Magnetic moments of V3MnP3 (C2/m)

The starting structure is that of V4As3 (C2/m), with the V on one of its sites replaced by Mn, and As replaced by P.

VASP relaxed the atoms and the lattice in PBE, with PBE PAW potentials (P, V_pv, Mn_pv), a 520 eV cutoff, Gaussian smearing of 0.1 eV and 8×3×2 k-points along the computed cell's own vectors. The spins are collinear and spin–orbit coupling is left out, so no moment has an orbital part. An atom's moment is the part within a sphere round it, so the atoms' moments needn't add up to the cell's. In a test, such moments on V to Ni lay typically 0.2 to 0.4 μB from measured ordered moments. In a test, a search of spin orders like the one below ended with antiparallel spins for three in four known antiferromagnets, and with parallel ones for seven in eight ferromagnets.

Computing times, on virtual CPUs of a shared Intel Xeon server
Method | k-points | Work | Runs | Total CPU time
PBE (VASP) | 8×3×2 | 1 cell of 28 atoms, relaxed | 9 | 14 h
A total includes any relaxation, mostly from another method's geometry, and further runs for band edges, spin states, other properties or references, whose cells and meshes can differ.

The PBE formation energy is against the pure elements, each relaxed by the same method, and has no fitted corrections. In a test on known compounds, such values lay typically 0.05 eV per atom from measured enthalpies, and over 0.18 in one case of ten. It doesn't show whether the crystal is stable against other compounds.

Property | Method and value
Net spin moment of the 28-atom cell | PBE gives 0.00 μB
Formation energy | PBE gives −0.756 eV/atom
Volume | PBE gives 12.84 Å³ per atom

In PBE the state given has antiparallel spins that cancel, and no gap or one of under 0.1 eV. Its spins started with sizes of 4 μB on Mn. The cell was doubled to hold this order. The crystal was first relaxed from a start with parallel spins, and two other patterns of signs were then tried at that geometry. The lower lay 5 meV per atom of Mn below the first state, so it was relaxed in its turn and is the one given. The first had parallel spins, with a net moment of 4.33 μB for this cell. So small a difference leaves the true order open. The relaxation kept the symmetry of the atoms and their starting spins. Any distortions of under 0.02 Å were then averaged out.

The crystal is monoclinic (C2/m). Its 28-atom cell in POSCAR format:
V3MnP3
1.0
0 3.1984 0
-1.5999 0 8.552
13.0949 0 0.277
P V Mn
12 12 4
Direct
0.5 0.6626 0.6741
0 0.3374 0.8259
0 0.9859 0.6348
0.5 0.0141 0.8652
0 0.7352 0.9305
0.5 0.2648 0.5695
0 0.6626 0.1741
0.5 0.3374 0.3259
0.5 0.9859 0.1348
0 0.0141 0.3652
0.5 0.7352 0.4305
0 0.2648 0.0695
0 0.8334 0.7751
0.5 0.1666 0.7249
0.5 0.5496 0.8426
0 0.4504 0.6574
0 0 0
0 0.5 0
0.5 0.8334 0.2751
0 0.1666 0.2249
0 0.5496 0.3426
0.5 0.4504 0.1574
0.5 0 0.5
0.5 0.5 0.5
0 0.7346 0.5581
0.5 0.2654 0.9419
0.5 0.7346 0.0581
0 0.2654 0.4419

Spin moments in μB, in the same order of atoms:
PBE: −0.01 0.01 −0.01 0.01 0.01 −0.01 0.01 −0.01 0.01 −0.01 −0.01 0.01 −0.03 0.03 0.20 −0.20 0.10 −0.14 0.03 −0.03 −0.20 0.20 −0.10 0.14 1.16 −1.16 −1.16 1.16